Mg2ZrGeN4 (P2/m)

This crystal was built from Mg2ZrTiN4 (P2/m) by replacing Ti by Sn, then replacing Sn by Ge.

We optimised the atoms and lattice with plane-wave r2SCAN in VASP, keeping the symmetry. We then ran the hybrid HSE06 (VASP) on the result. For comparison we relaxed it with PBEsol (GPAW) and the machine-learned potential PET-OMat-S.

Computing times, on virtual CPUs of a shared Intel Xeon server
Method | k-points | One run
r2SCAN (VASP) | 8×12×8 | not given
PBEsol (GPAW) | 8×12×8 | 3.7 min on 8 CPUs
HSE06 (VASP) | 4×7×4 | not given
PET-OMat-S | n/a | under 1 s on 1 CPU
One run is the wall time to compute the 8-atom cell from scratch, at fixed geometry with those k-points, plus any analysis of its bands, orbitals and charges, which differs between methods.

A machine-learned potential finds that this structure, once disturbed, distorts and gains at least 8 meV per atom.

data_Mg2ZrGeN4
_symmetry_space_group_name_H-M 'P2/m'
_symmetry_Int_Tables_number 10
_cell_length_a 5.364
_cell_length_b 3.088
_cell_length_c 5.426
_cell_angle_alpha 90
_cell_angle_beta 110.01
_cell_angle_gamma 90
loop_
_atom_site_label
_atom_site_fract_x
_atom_site_fract_y
_atom_site_fract_z
N1 0.2489 0 0.7451
N2 0.2765 0.5 0.2737
Mg1 0 0 0
Mg2 0.5 0.5 0
Ge1 0.5 0 0.5
Zr1 0 0.5 0.5

Mg has 6 N at 2.20 to 2.30 Å; Zr has 6 N at 2.17 to 2.23 Å; Ge has 6 N at 2.08 to 2.19 Å.

Property | Method and value
Band gap (eV) | r2SCAN gives 1.19, HSE06 gives 1.89, PBEsol gives 0.74
Formation energy (eV/atom) | r2SCAN gives −0.984, PBEsol gives −0.896, PET-OMat-S gives −0.812
Volume per atom (Å³) | r2SCAN gives 10.56, PBEsol gives 10.50, PET-OMat-S gives 10.83
Bulk modulus (GPa) | PET-OMat-S gives 176
Harmonic-mean hole mass (m_e) | r2SCAN gives 0.43

In r2SCAN the gap is nearly direct; the valence edge is mainly N p; the conduction edge is mainly Ge s, Zr d and N p.

At 0 K, PET-OMat-S finds it unstable, with imaginary vibration at the zone centre (down to 140i cm⁻¹).